Crystal record: HfMnZn (Ama2)

This crystal was modelled from TaMnZn (Ama2; itself made from ScMn2 by substitution) by replacing Ta by Hf.

Method
VASP relaxed the cell in PBE, with PBE PAW potentials (Mn_pv, Zn, Hf_pv), a 500 eV cutoff, Gaussian smearing of 0.1 eV. A copy was also relaxed with the machine-learned potential PET-OMat-S, r2SCAN (our DFT code) and RPBE (our DFT code).

Computing times, on virtual CPUs of a shared Intel Xeon (Granite Rapids) server
Method | k-points | One run
PBE (VASP) | 4×7×7 | not given
RPBE (our DFT code) | 4×7×7 | 1.8 min on 8 CPUs
r2SCAN (our DFT code) | 4×7×7 | 79 s on 12 CPUs
PET-OMat-S | n/a | under 1 s on 1 CPU
One run is the wall time to compute the 12-atom cell from scratch, at fixed geometry with those k-points, plus any analysis of its bands, orbitals and charges, which differs between methods.

The density of states is a broadened average over interpolated bands, and can be 20% or more from the value at the Fermi level itself. The formation energy's elemental references include antiferromagnetic fcc Mn. The spins were started parallel, and another order may lie lower.

Properties
Formation energy (eV/atom): PBE gives −0.149, PET-OMat-S gives −0.179
Spin moment per atom (μB): PBE gives 0.16, r2SCAN gives 0.88, RPBE gives 0.66
Volume per atom (Å³): PBE gives 15.21, PET-OMat-S gives 15.15
Bulk modulus (GPa): PET-OMat-S gives 133
Density of states within 0.4 eV of E_F (states/eV per atom): PBE gives 0.98, r2SCAN gives 0.62, RPBE gives 0.95

It has no band gap in PBE, and the states at the Fermi level are mainly Mn d and Hf d.

Stability
At 0 K, PET-OMat-S finds no imaginary vibration in a supercell of 48 atoms.

Structure
data_HfMnZn
_symmetry_space_group_name_H-M 'Ama2'
_symmetry_Int_Tables_number 40
_cell_length_a 8.183
_cell_length_b 8.742
_cell_length_c 5.104
_cell_angle_alpha 90
_cell_angle_beta 90
_cell_angle_gamma 90
loop_
_atom_site_label
_atom_site_fract_x
_atom_site_fract_y
_atom_site_fract_z
Mn1 0.25 0.1005 0.7331
Mn2 0.75 0.1833 0.0132
Zn1 0 0 0.9886
Zn2 0.25 0.0777 0.2458
Hf1 0.0634 0.3313 0.0096